Computed properties of BaSrGa (F-43m)

BaSrGa was derived from BaSrIn (F-43m) by replacing In by Ga.

Our DFT code relaxed the cell in r2SCAN, with our DFT code's soft PAW datasets, plane waves to 500 eV, Gaussian smearing of 0.1 eV. A copy was also relaxed with the hybrid HSE06 (our DFT code).

Computing times, on virtual CPUs of a shared AMD EPYC server
Method | k-points | One run
r2SCAN (our DFT code) | 8×8×8 | 36 s on 1 CPU
rSCAN (GPAW) | 8×8×8 | not given
MS-B86bl (VASP) | 8×8×8 | not given
HSE06 (our DFT code) | 7×7×7 | 31 s on 4 CPUs
HISS (our DFT code) | 7×7×7 | 34 s on 4 CPUs
One run is the wall time to compute the 3-atom cell from scratch, at fixed geometry with those k-points, plus any analysis of its bands, orbitals and charges, which differs between methods.

The plasma energy is the unscreened one, from the bands' slopes on the Fermi surface, which was sampled on a fine grid of its own, and not on the k-mesh. It is not the plasmon's energy, which is shifted by transitions between bands. Among metals that have been measured, Drude fits to optical data mostly come within 10% of such values for simple and noble metals. They are up to about 40% lower for transition metals and their compounds, and lower still for strongly correlated ones. The resistivity is only the part that phonons cause in a perfect, ordered crystal, by the Boltzmann equation with harmonic phonons and no thermal expansion. In tests, half of 74 compounds measured 1.1 to 2 times r2SCAN's value, or 1.2 to 2.1 times PBEsol's, in part from their defects. A quarter measured more, carbides often several times as much, and a few about a third less than was computed. HSE06 tends to make a metal's bands too wide and its moments too large, so a GGA is often nearer to measurement.

The crystal is cubic (F-43m). Its primitive cell in JSON:
{"lattice_angstrom": [[0.0, 3.9839, 3.9839], [3.9839, 0.0, 3.9839], [3.9839, 3.9839, 0.0]], "species": ["Sr", "Ga", "Ba"], "fractional": [[0.5, 0.5, 0.5], [0.75, 0.75, 0.75], [0.0, 0.0, 0.0]]}

At 0 K, r2SCAN finds no imaginary vibration in a supercell of 24 atoms.

Formation energy (eV/atom): r2SCAN gives −0.253, HSE06 gives −0.178
Volume per atom (Å³): r2SCAN gives 42.15, HSE06 gives 43.12
Resistivity from phonons at 300 K (mean over directions), in μΩ cm: r2SCAN gives 68
Drude plasma energy (mean over directions), in eV: r2SCAN gives 2.49

It has no band gap in r2SCAN, and the states at the Fermi level are mainly Ga p. It has none in HSE06 or HISS either.